Computed properties of CoCuAs (F-43m)

CoCuAs was modelled from CoNiAs (P-62m) by relaxing it anew from a structure of space group F-43m, then replacing Ni by Cu.

Method
r2SCAN: meta-GGA DFT (VASP), gave the structure
HSE06: hybrid DFT (VASP), at the r2SCAN geometry
PBEsol: plane-wave DFT (VASP), relaxed for itself
PET-OMat-S: machine-learned potential, relaxed for itself

Computing times, on virtual CPUs of a shared Intel Xeon server
Method | k-points | One run
r2SCAN (VASP) | 13×13×13 | not given
r2SCAN (GPAW) | 13×13×13 | 2.1 min on 2 CPUs
PBEsol (VASP) | 13×13×13 | not given
rSCAN (GPAW) | 13×13×13 | 1.7 min on 2 CPUs
MS-B86bl (VASP) | 13×13×13 | not given
HSE06 (VASP) | 10×10×10 | not given
RPA@PBEsol (VASP) | n/a | not given
PET-OMat-S | n/a | under 1 s on 1 CPU
PBEsol+DMFT (w2dynamics) | 20×20×20 | not given
One run is the wall time to compute the 3-atom cell from scratch, at fixed geometry with those k-points, plus any analysis of its bands, orbitals and charges, which differs between methods. HSE06 (VASP) takes its exact exchange from every second k-point along each axis. The RPA's time for a cell covers about twenty starts of its program, on the primitive cell and several k-meshes, which count as one run. DMFT's k-points and times are for primitive cells, which can have fewer atoms, and one run covers its bands and all the iterations of its loop.

The properties listed below are for a state with no moment on Co. The Fermi velocity is from interpolated bands, which at times puts it 10 to 20% too low. HSE06 tends to make a metal's bands too wide and its moments too large, so a GGA is often nearer to measurement. The density of states is a broadened average over interpolated bands, and can be 20% or more from the value at the Fermi level itself. A review of the runs doubts the formation energy and density of states from HSE06 (VASP), as a missing or small moment may come from starting with too little spin, or none.

Structure
Cubic, F-43m (No. 216), with a = 5.485 Å
Co 4a (0, 0, 0)
Cu 4b (0, 0, 1/2)
As 4c (1/4, 1/4, 1/4)

Stability
At 0 K, PBEsol finds no imaginary vibration at the zone centre. In r2SCAN it is unstable against its elements. The RPA's numerical error is about 5 meV per atom in a crystal with a clear gap and 15 in one without (40 in a magnetic metal), or at times three times that, so it doesn't resolve smaller differences. Its formation energies count from magnetic elements whose own energies can be 0.1 to 0.2 eV per atom off. In RPA@PBEsol (VASP), at the r2SCAN geometry and so with some strain energy, this crystal's formation energy from the elements is 0.080 eV/atom.

Properties
Formation energy (eV/atom): r2SCAN gives 0.108, PBEsol gives 0.039, PET-OMat-S gives 0.069
Volume per atom (Å³): r2SCAN gives 13.75, PBEsol gives 13.57, PET-OMat-S gives 14.15
Bulk modulus (GPa): r2SCAN gives 151, PBEsol gives 157, PET-OMat-S gives 118
Density of states at E_F (states/eV per atom): r2SCAN gives 0.86, HSE06 gives 0.59, PBEsol gives 0.87
Shear modulus (GPa): r2SCAN gives 32, PBEsol gives 33, PET-OMat-S gives 30
Debye temperature from elasticity (K): r2SCAN gives 281, PBEsol gives 284, PET-OMat-S gives 274
Highest phonon at Γ (cm⁻¹): PBEsol gives 261, PET-OMat-S gives 248
Mean Fermi velocity (10⁵ m/s): r2SCAN gives 4.4, HSE06 gives 6.8, PBEsol gives 4.3

It has no band gap in r2SCAN, and the states at the Fermi level are mainly Co d. It has none in HSE06 either. Dynamical mean-field theory (PBEsol+DMFT in w2dynamics; U = 7.3 eV and J = 0.88 eV on Co d; a static U of 2 eV on As p) describes the paramagnet at 600 K. Such results depend on U and J, and some true Mott insulators stay metals. The paramagnet is a Fermi liquid. It has a mass enhancement of 1.5 and no large unscreened d moment.